Relaxed structures: Ga4P3As

In Ga4P3As, one As atom in 4 was replaced by Si or Ge. All runs used one cell of 32 atoms, in which the atoms and the lattice relaxed.

Ga4P3As (Cmc21), relaxed in HSE06:
{"group": "Cmc2_1", "cell": {"a": 7.782, "b": 13.477, "c": 6.408}, "sites": [["As", "4a", 0, 0.4155, 0.128], ["Ga", "4a", 0, 0.0833, 0.9967], ["Ga", "4a", 0, 0.413, 0.5099], ["Ga", "8b", 0.2446, 0.1683, 0.4969], ["P", "4a", 0, 0.083, 0.624], ["P", "8b", 0.2477, 0.1672, 0.1258]]}

Si substituting for As in Ga4P3As (Cmc21), 1 in 4, relaxed in r2SCAN:
32
Lattice="-7.7095 0 0 3.8548 -6.7338 6.414 -3.8548 6.7287 6.4087" pbc="T T T"
Ga -5.818 -2.266 3.176
Ga -1.891 -2.266 3.176
Ga -7.71 1.122 3.184
Ga -3.855 1.171 3.2
As -3.855 -1.122 4.041
P 0 -1.115 4.005
P -5.795 2.248 4.027
P -1.915 2.248 4.027
Ga -1.922 -4.469 6.383
Ga 1.922 -4.469 6.383
Ga 0 -1.121 6.389
Ga -5.826 2.268 6.39
Ga -1.884 2.268 6.39
Ga -3.855 5.61 6.396
Ga -3.855 -1.173 6.467
Ga -7.71 5.61 6.483
P -3.855 -5.614 7.212
P -5.799 -2.263 7.224
P -1.91 -2.263 7.224
P -7.71 1.108 7.214
As -3.855 1.127 7.238
P -9.65 4.471 7.217
P -5.769 4.471 7.217
Si 0 -5.617 7.25
Ga -5.823 -2.282 9.595
Ga -1.887 -2.282 9.595
Ga -7.71 1.108 9.594
Ga -3.855 1.158 9.674
As -3.855 -1.147 10.448
P 0 -1.122 10.421
P -5.806 2.259 10.425
P -1.904 2.259 10.425

Si substituting for As in Ga4P3As (Cmc21), 1 in 4, relaxed in PBEsol:
32
Lattice="-7.6899 0 0 3.845 -6.7175 6.3961 -3.845 6.7134 6.3918" pbc="T T T"
Ga -5.805 -2.261 3.166
Ga -1.885 -2.261 3.166
Ga -7.69 1.119 3.172
Ga -3.845 1.172 3.194
As -3.845 -1.117 4.031
P 0 -1.111 3.992
P -5.782 2.242 4.015
P -1.908 2.242 4.015
Ga -1.919 -4.459 6.365
Ga 1.919 -4.459 6.365
Ga 0 -1.118 6.369
Ga -5.813 2.265 6.372
Ga -1.877 2.265 6.372
Ga -3.845 5.599 6.378
Ga -3.845 -1.172 6.455
Ga -7.69 5.598 6.471
P -3.845 -5.599 7.19
Si 0 -5.6 7.229
P -5.786 -2.259 7.203
P -1.904 -2.259 7.203
P -7.69 1.104 7.194
As -3.845 1.126 7.22
P -9.627 4.461 7.196
P -5.753 4.461 7.196
Ga -5.81 -2.278 9.567
Ga -1.88 -2.278 9.567
Ga -7.69 1.104 9.566
Ga -3.845 1.158 9.654
As -3.845 -1.145 10.422
P 0 -1.118 10.393
P -5.794 2.255 10.397
P -1.896 2.255 10.397

Si substituting for As in Ga4P3As (Cmc21), 1 in 4, relaxed in HSE06:
32
Lattice="-7.7483 0 0 3.8742 -6.7392 6.429 -3.8742 6.7341 6.4236" pbc="T T T"
Ga -5.849 -2.261 3.185
Ga -1.9 -2.261 3.185
Ga -7.748 1.129 3.192
Ga -3.874 1.178 3.214
P 0 -1.116 4.013
P -5.825 2.249 4.036
P -1.923 2.249 4.036
As -3.874 -1.127 4.052
Ga -1.936 -4.479 6.395
Ga 1.936 -4.479 6.395
Ga 0 -1.127 6.402
Ga -5.857 2.263 6.404
Ga -1.891 2.263 6.404
Ga -3.874 5.609 6.41
Ga -3.874 -1.183 6.485
Ga -7.748 5.604 6.495
P -3.874 -5.618 7.229
P -5.83 -2.263 7.241
P -1.918 -2.263 7.241
P -7.748 1.108 7.23
P -9.698 4.477 7.234
P -5.798 4.477 7.234
Si 0 -5.617 7.271
As -3.874 1.132 7.255
Ga -5.855 -2.278 9.618
Ga -1.894 -2.278 9.618
Ga -7.748 1.114 9.616
Ga -3.874 1.166 9.699
P 0 -1.123 10.446
P -5.836 2.26 10.446
P -1.913 2.26 10.446
As -3.874 -1.151 10.47

Ge substituting for As in Ga4P3As (Cmc21), 1 in 4, relaxed in r2SCAN:
32
Lattice="-7.7156 0 0 3.8578 -6.7382 6.4245 -3.8578 6.7321 6.418" pbc="T T T"
Ga -5.823 -2.263 3.179
Ga -1.893 -2.263 3.179
Ga -7.716 1.124 3.192
Ga -3.858 1.172 3.239
P 0 -1.115 4.009
P -5.804 2.251 4.04
P -1.912 2.251 4.04
As -3.858 -1.128 4.055
Ga -1.946 -4.457 6.377
Ga 1.946 -4.457 6.377
Ga 0 -1.122 6.395
Ga -5.831 2.266 6.403
Ga -1.885 2.266 6.403
Ga -3.858 5.61 6.4
Ga -3.858 -1.174 6.482
Ga -7.716 5.583 6.477
P -3.858 -5.621 7.226
P -5.805 -2.261 7.237
P -1.911 -2.261 7.237
P -7.716 1.106 7.225
P -9.661 4.471 7.229
P -5.77 4.471 7.229
Ge 0 -5.626 7.271
As -3.858 1.127 7.253
Ga -5.83 -2.285 9.608
Ga -1.886 -2.285 9.608
Ga -7.716 1.107 9.603
Ga -3.858 1.159 9.692
P 0 -1.123 10.436
P -5.813 2.262 10.433
P -1.903 2.262 10.433
As -3.858 -1.152 10.457

Ge substituting for As in Ga4P3As (Cmc21), 1 in 4, relaxed in PBEsol:
32
Lattice="-7.6963 0 0 3.8482 -6.7243 6.4055 -3.8482 6.7192 6.4002" pbc="T T T"
Ga -5.809 -2.259 3.169
Ga -1.887 -2.259 3.169
Ga -7.696 1.121 3.18
Ga -3.848 1.173 3.235
As -3.848 -1.125 4.044
P 0 -1.112 3.996
P -5.791 2.247 4.028
P -1.905 2.247 4.028
Ga -1.942 -4.448 6.36
Ga 1.942 -4.448 6.36
Ga 0 -1.12 6.374
Ga -5.818 2.263 6.385
Ga -1.878 2.263 6.385
Ga -3.848 5.602 6.381
Ga -3.848 -1.172 6.469
Ga -7.696 5.57 6.465
P -3.848 -5.608 7.203
Ge 0 -5.612 7.249
P -5.792 -2.257 7.215
P -1.904 -2.257 7.215
P -7.696 1.102 7.203
As -3.848 1.126 7.233
P -9.639 4.462 7.206
P -5.754 4.462 7.206
Ga -5.817 -2.281 9.579
Ga -1.879 -2.281 9.579
Ga -7.696 1.104 9.575
Ga -3.848 1.159 9.67
As -3.848 -1.15 10.428
P 0 -1.119 10.406
P -5.801 2.259 10.403
P -1.895 2.259 10.403
